Relaxed structures: Co3PdPtNi3

In Co3PdPtNi3, every Pd atom was replaced by Cu or Ru. Each began in the structure of Co3PdPtNi3, and the atoms and the lattice relaxed within its symmetry.

Co3CuPtNi3 (Fmmm), spin-polarized, relaxed in PBEsol (VASP):
{"group": "Fmmm", "cell": {"a": 7.079, "b": 7.2, "c": 14.058}, "sites": [["Co", "8c", 0, 0.25, 0.25], ["Co", "16j", 0.25, 0.25, 0.1269], ["Cu", "8i", 0, 0, 0.3743], ["Ni", "8d", 0.25, 0, 0.25], ["Ni", "8g", 0.2441, 0, 0.5], ["Ni", "8h", 0, 0.244, 0.5], ["Pt", "8i", 0, 0, 0.1244]]}

Co3RuPtNi3 (Fmmm), spin-polarized, relaxed in PBEsol (VASP):
{"group": "Fmmm", "cell": {"a": 7.117, "b": 7.152, "c": 14.375}, "sites": [["Co", "8c", 0, 0.25, 0.25], ["Co", "16j", 0.25, 0.25, 0.1264], ["Ni", "8d", 0.25, 0, 0.25], ["Ni", "8g", 0.2477, 0, 0.5], ["Ni", "8h", 0, 0.246, 0.5], ["Pt", "8i", 0, 0, 0.1259], ["Ru", "8i", 0, 0, 0.3748]]}
